Relaxed structures: Sc8C3Se3O

In Sc8C3Se3O, one C atom in 6 was replaced by B, N or P. All runs used one cell of 30 atoms, in which the atoms and the lattice relaxed.

Sc8C3Se3O (R-3m), relaxed in HSE06:
{"group": "R-3m", "cell": {"a": 6.872, "c": 18.084}, "sites": [["C", "9d", 0, 0.5, 0.5], ["O", "3b", 0, 0, 0.5], ["Sc", "6c", 0, 0, 0.2324], ["Sc", "18h", 0.0114, 0.5057, 0.7663], ["Se", "9e", 0, 0.5, 0]]}

Sc8C3Se3O (R-3m), relaxed in HISS:
{"group": "R-3m", "cell": {"a": 6.867, "c": 18.032}, "sites": [["C", "9d", 0, 0.5, 0.5], ["O", "3b", 0, 0, 0.5], ["Sc", "6c", 0, 0, 0.2322], ["Sc", "18h", 0.0121, 0.5061, 0.7662], ["Se", "9e", 0, 0.5, 0]]}

B substituting for C in Sc8C3Se3O (R-3m), 1 in 6, relaxed in r2SCAN:
{"group": "C2/m", "cell": {"a": 11.999, "b": 6.924, "c": 12.755, "beta": 108.32}, "sites": [["B", "2a", 0, 0, 0], ["C", "2d", 0, 0.5, 0.5], ["C", "4e", 0.25, 0.25, 0], ["C", "4f", 0.25, 0.25, 0.5], ["O", "2b", 0, 0.5, 0], ["O", "2c", 0, 0, 0.5], ["Sc", "4i", 0.1336, 0.5, 0.4012], ["Sc", "4i", 0.1344, 0, 0.8984], ["Sc", "4i", 0.1385, 0, 0.3996], ["Sc", "4i", 0.1403, 0.5, 0.9], ["Sc", "8j", 0.1193, 0.2585, 0.6002], ["Sc", "8j", 0.1201, 0.2474, 0.1016], ["Se", "4i", 0.2494, 0, 0.748], ["Se", "8j", 0, 0.2509, 0.749]]}

B substituting for C in Sc8C3Se3O (R-3m), 1 in 6, relaxed in PBEsol:
{"group": "C2/m", "cell": {"a": 11.855, "b": 6.847, "c": 12.661, "beta": 108.22}, "sites": [["B", "2a", 0, 0, 0], ["C", "2d", 0, 0.5, 0.5], ["C", "4e", 0.25, 0.25, 0], ["C", "4f", 0.25, 0.25, 0.5], ["O", "2b", 0, 0.5, 0], ["O", "2c", 0, 0, 0.5], ["Sc", "4i", 0.1334, 0.5, 0.4009], ["Sc", "4i", 0.1346, 0, 0.8979], ["Sc", "4i", 0.1374, 0, 0.3999], ["Sc", "4i", 0.139, 0.5, 0.9005], ["Sc", "8j", 0.1185, 0.2568, 0.5998], ["Sc", "8j", 0.1201, 0.2492, 0.1018], ["Se", "4i", 0.2494, 0, 0.748], ["Se", "8j", 0, 0.2508, 0.2509]]}

B substituting for C in Sc8C3Se3O (R-3m), 1 in 6, relaxed in HSE06:
{"group": "C2/m", "cell": {"a": 11.973, "b": 6.906, "c": 12.723, "beta": 108.31}, "sites": [["B", "2d", 0, 0.5, 0.5], ["C", "2a", 0, 0, 0], ["C", "4e", 0.25, 0.25, 0], ["C", "4f", 0.25, 0.25, 0.5], ["O", "2b", 0, 0.5, 0], ["O", "2c", 0, 0, 0.5], ["Sc", "4i", 0.1336, 0, 0.9013], ["Sc", "4i", 0.1344, 0.5, 0.3987], ["Sc", "4i", 0.1392, 0.5, 0.8994], ["Sc", "4i", 0.1409, 0, 0.3998], ["Sc", "8j", 0.1196, 0.2405, 0.1004], ["Sc", "8j", 0.1204, 0.2539, 0.6016], ["Se", "4i", 0.2494, 0.5, 0.2481], ["Se", "8j", 0, 0.2492, 0.2489]]}

B substituting for C in Sc8C3Se3O (R-3m), 1 in 6, relaxed in HISS:
{"group": "C2/m", "cell": {"a": 11.965, "b": 6.901, "c": 12.694, "beta": 108.35}, "sites": [["B", "2d", 0, 0.5, 0.5], ["C", "2a", 0, 0, 0], ["C", "4e", 0.25, 0.25, 0], ["C", "4f", 0.25, 0.25, 0.5], ["O", "2b", 0, 0.5, 0], ["O", "2c", 0, 0, 0.5], ["Sc", "4i", 0.1336, 0, 0.9015], ["Sc", "4i", 0.1344, 0.5, 0.399], ["Sc", "4i", 0.1395, 0.5, 0.8994], ["Sc", "4i", 0.1413, 0, 0.3997], ["Sc", "8j", 0.1199, 0.2399, 0.1004], ["Sc", "8j", 0.1203, 0.2544, 0.6015], ["Se", "4i", 0.2494, 0.5, 0.2481], ["Se", "8j", 0, 0.2491, 0.2488]]}

N substituting for C in Sc8C3Se3O (R-3m), 1 in 6, relaxed in r2SCAN:
{"group": "C2/m", "cell": {"a": 11.892, "b": 6.869, "c": 12.695, "beta": 108.1}, "sites": [["C", "2d", 0, 0.5, 0.5], ["C", "4e", 0.25, 0.25, 0], ["C", "4f", 0.25, 0.25, 0.5], ["N", "2a", 0, 0, 0], ["O", "2b", 0, 0.5, 0], ["O", "2c", 0, 0, 0.5], ["Sc", "4i", 0.1338, 0.5, 0.4012], ["Sc", "4i", 0.1347, 0, 0.9031], ["Sc", "4i", 0.1376, 0.5, 0.899], ["Sc", "4i", 0.1383, 0, 0.3994], ["Sc", "8j", 0.1191, 0.2568, 0.6006], ["Sc", "8j", 0.1194, 0.2425, 0.0997], ["Se", "4i", 0.2497, 0.5, 0.2486], ["Se", "8j", 0.0001, 0.2489, 0.249]]}

N substituting for C in Sc8C3Se3O (R-3m), 1 in 6, relaxed in PBEsol:
{"group": "C2/m", "cell": {"a": 11.757, "b": 6.792, "c": 12.61, "beta": 108.03}, "sites": [["C", "2d", 0, 0.5, 0.5], ["C", "4e", 0.25, 0.25, 0], ["C", "4f", 0.25, 0.25, 0.5], ["N", "2a", 0, 0, 0], ["O", "2b", 0, 0.5, 0], ["O", "2c", 0, 0, 0.5], ["Sc", "4i", 0.1337, 0.5, 0.4009], ["Sc", "4i", 0.1343, 0, 0.9028], ["Sc", "4i", 0.1368, 0.5, 0.8991], ["Sc", "4i", 0.1373, 0, 0.3997], ["Sc", "8j", 0.1184, 0.2441, 0.0992], ["Sc", "8j", 0.1186, 0.2554, 0.6004], ["Se", "4i", 0.2496, 0.5, 0.2485], ["Se", "8j", 0.0001, 0.249, 0.2492]]}

N substituting for C in Sc8C3Se3O (R-3m), 1 in 6, relaxed in HSE06:
{"group": "C2/m", "cell": {"a": 11.858, "b": 6.85, "c": 12.663, "beta": 108.09}, "sites": [["C", "2a", 0, 0, 0], ["C", "4e", 0.25, 0.25, 0], ["C", "4f", 0.25, 0.25, 0.5], ["N", "2d", 0, 0.5, 0.5], ["O", "2b", 0, 0.5, 0], ["O", "2c", 0, 0, 0.5], ["Sc", "4i", 0.1339, 0, 0.9013], ["Sc", "4i", 0.1348, 0.5, 0.4033], ["Sc", "4i", 0.1381, 0, 0.3989], ["Sc", "4i", 0.1388, 0.5, 0.8992], ["Sc", "8j", 0.1195, 0.2423, 0.1008], ["Sc", "8j", 0.1197, 0.2581, 0.5998], ["Se", "4i", 0.2498, 0, 0.7487], ["Se", "8j", 0, 0.2512, 0.749]]}

N substituting for C in Sc8C3Se3O (R-3m), 1 in 6, relaxed in HISS:
{"group": "C2/m", "cell": {"a": 11.85, "b": 6.847, "c": 12.624, "beta": 108.14}, "sites": [["C", "2d", 0, 0.5, 0.5], ["C", "4e", 0.25, 0.25, 0], ["C", "4f", 0.25, 0.25, 0.5], ["N", "2a", 0, 0, 0], ["O", "2b", 0, 0.5, 0], ["O", "2c", 0, 0, 0.5], ["Sc", "4i", 0.1339, 0.5, 0.4015], ["Sc", "4i", 0.1351, 0, 0.9035], ["Sc", "4i", 0.1384, 0.5, 0.899], ["Sc", "4i", 0.1391, 0, 0.399], ["Sc", "8j", 0.1198, 0.2584, 0.6009], ["Sc", "8j", 0.1202, 0.2411, 0.1001], ["Se", "4i", 0.2498, 0.5, 0.2488], ["Se", "8j", 0.0001, 0.2488, 0.249]]}

P substituting for C in Sc8C3Se3O (R-3m), 1 in 6, relaxed in r2SCAN:
{"group": "C2/m", "cell": {"a": 12.117, "b": 6.969, "c": 12.768, "beta": 108.33}, "sites": [["C", "2a", 0, 0, 0], ["C", "4e", 0.25, 0.25, 0], ["C", "4f", 0.25, 0.25, 0.5], ["O", "2b", 0, 0.5, 0], ["O", "2c", 0, 0, 0.5], ["P", "2d", 0, 0.5, 0.5], ["Sc", "4i", 0.1333, 0, 0.9024], ["Sc", "4i", 0.1403, 0.5, 0.8989], ["Sc", "4i", 0.1418, 0, 0.3968], ["Sc", "4i", 0.1436, 0.5, 0.3966], ["Sc", "8j", 0.1177, 0.2423, 0.0988], ["Sc", "8j", 0.1247, 0.2349, 0.6034], ["Se", "4i", 0.2474, 0.5, 0.2427], ["Se", "8j", 0.0004, 0.2501, 0.7506]]}

P substituting for C in Sc8C3Se3O (R-3m), 1 in 6, relaxed in PBEsol:
{"group": "C2/m", "cell": {"a": 11.967, "b": 6.894, "c": 12.675, "beta": 108.25}, "sites": [["C", "2a", 0, 0, 0], ["C", "4e", 0.25, 0.25, 0], ["C", "4f", 0.25, 0.25, 0.5], ["O", "2b", 0, 0.5, 0], ["O", "2c", 0, 0, 0.5], ["P", "2d", 0, 0.5, 0.5], ["Sc", "4i", 0.1331, 0, 0.9022], ["Sc", "4i", 0.1385, 0.5, 0.8997], ["Sc", "4i", 0.1401, 0, 0.3975], ["Sc", "4i", 0.1434, 0.5, 0.3962], ["Sc", "8j", 0.1172, 0.2437, 0.0986], ["Sc", "8j", 0.1244, 0.2339, 0.6037], ["Se", "4i", 0.2473, 0.5, 0.2424], ["Se", "8j", 0.0004, 0.2503, 0.7504]]}

P substituting for C in Sc8C3Se3O (R-3m), 1 in 6, relaxed in HSE06:
{"group": "C2/m", "cell": {"a": 12.101, "b": 6.944, "c": 12.722, "beta": 108.3}, "sites": [["C", "2a", 0, 0, 0], ["C", "4e", 0.25, 0.25, 0], ["C", "4f", 0.25, 0.25, 0.5], ["O", "2b", 0, 0.5, 0], ["O", "2c", 0, 0, 0.5], ["P", "2d", 0, 0.5, 0.5], ["Sc", "4i", 0.1333, 0, 0.9023], ["Sc", "4i", 0.1421, 0.5, 0.8977], ["Sc", "4i", 0.144, 0, 0.3958], ["Sc", "4i", 0.1441, 0.5, 0.3971], ["Sc", "8j", 0.1179, 0.2418, 0.0991], ["Sc", "8j", 0.1245, 0.2346, 0.6028], ["Se", "4i", 0.2473, 0.5, 0.2427], ["Se", "8j", 0.0004, 0.2504, 0.7505]]}

P substituting for C in Sc8C3Se3O (R-3m), 1 in 6, relaxed in HISS:
{"group": "C2/m", "cell": {"a": 12.096, "b": 6.938, "c": 12.687, "beta": 108.34}, "sites": [["C", "2a", 0, 0, 0], ["C", "4e", 0.25, 0.25, 0], ["C", "4f", 0.25, 0.25, 0.5], ["O", "2b", 0, 0.5, 0], ["O", "2c", 0, 0, 0.5], ["P", "2d", 0, 0.5, 0.5], ["Sc", "4i", 0.1333, 0, 0.9024], ["Sc", "4i", 0.1429, 0.5, 0.8972], ["Sc", "4i", 0.1443, 0.5, 0.3974], ["Sc", "4i", 0.1446, 0, 0.3957], ["Sc", "8j", 0.1181, 0.2413, 0.0992], ["Sc", "8j", 0.1245, 0.2349, 0.6026], ["Se", "4i", 0.2472, 0.5, 0.2427], ["Se", "8j", 0.0005, 0.2504, 0.7505]]}
